Orthorhombic GdPdAl3 from first principles

The starting structure is that of TbNiGe3 (Cmmm), with Tb replaced by Gd, Ge replaced by Al, and Ni replaced by Pd.

VASP relaxed the atoms and the lattice in PBE+U, with PBE PAW potentials (Al, Pd, Gd), a 520 eV cutoff, Gaussian smearing of 0.1 eV, U = 6 eV on Gd f and 7×6×1 k-points along the computed cell's own vectors. The spins are collinear and spin–orbit coupling is left out, so no moment has an orbital part. An atom's moment is the part within a sphere round it, so the atoms' moments needn't add up to the cell's. In a test, a search of spin orders like the one below ended with antiparallel spins for three in four known antiferromagnets, and with parallel ones for seven in eight ferromagnets.

Computing times, on virtual CPUs of a shared server
Method | k-points | Work | Runs | Total CPU time
PBE+U (VASP) | 7×6×1 | 1 cell of 20 atoms, relaxed | 12 | 15 h
A total includes any relaxation, mostly from another method's geometry, and further runs for band edges, spin states, other properties or references, whose cells and meshes can differ.

A machine-learned potential finds that the relaxed structure, once disturbed, distorts and gains about 90 meV per atom or more. The atoms moved far, or the cell changed much in shape, as it relaxed. So its bonds may not be those of the starting structure. The PBE+U formation energy is against the pure elements, each relaxed by the same method, and has no fitted corrections. In a test on known compounds, such values lay typically 0.05 eV per atom from measured enthalpies, and over 0.18 in one case of ten. It doesn't show whether the crystal is stable against other compounds.

Property | Method and value
Net spin moment of the 20-atom cell | PBE+U gives 0.00 μB
Formation energy | PBE+U gives −0.509 eV/atom
Volume | PBE+U gives 20.37 Å³ per atom

In PBE+U the state given has antiparallel spins that cancel, and no gap or one of under 0.1 eV. Its spins started with sizes of 7 μB on Gd. The cell was doubled to hold this order. The crystal was first relaxed from a start with parallel spins, and two other patterns of signs were then tried at that geometry. The lower lay 2 meV per atom of Gd below the first state, so it was relaxed in its turn and is the one given. The first had parallel spins, with a net moment of 29.36 μB for this cell. So small a difference leaves the true order open. The relaxation kept the symmetry of the atoms and their starting spins. Any distortions of under 0.02 Å were then averaged out.

The crystal is orthorhombic (Cmmm). Its 20-atom cell in extended XYZ format, in Å:
20
Lattice="0 0 -3.8301 -4.3346 0 0 0 24.5408 0" pbc="T T T"
Al 0 17.71 0
Al -2.167 19.101 0
Al 0 13.564 -1.915
Al -2.167 23.247 -1.915
Al 0 23.201 0
Al -2.167 13.61 0
Al -2.167 5.439 0
Al 0 6.831 0
Al -2.167 1.294 -1.915
Al 0 10.977 -1.915
Al -2.167 10.93 0
Al 0 1.34 0
Pd 0 15.148 0
Pd -2.167 21.663 0
Pd -2.167 2.878 0
Pd 0 9.393 0
Gd 0 20.437 -1.915
Gd -2.167 16.374 -1.915
Gd -2.167 8.167 -1.915
Gd 0 4.104 -1.915

Spin moments in μB, in the same order of atoms:
PBE+U: −0.01 −0.01 0.00 0.00 0.00 0.00 0.01 0.01 0.00 0.00 0.00 0.00 0.01 0.01 −0.01 −0.01 6.95 6.95 −6.95 −6.95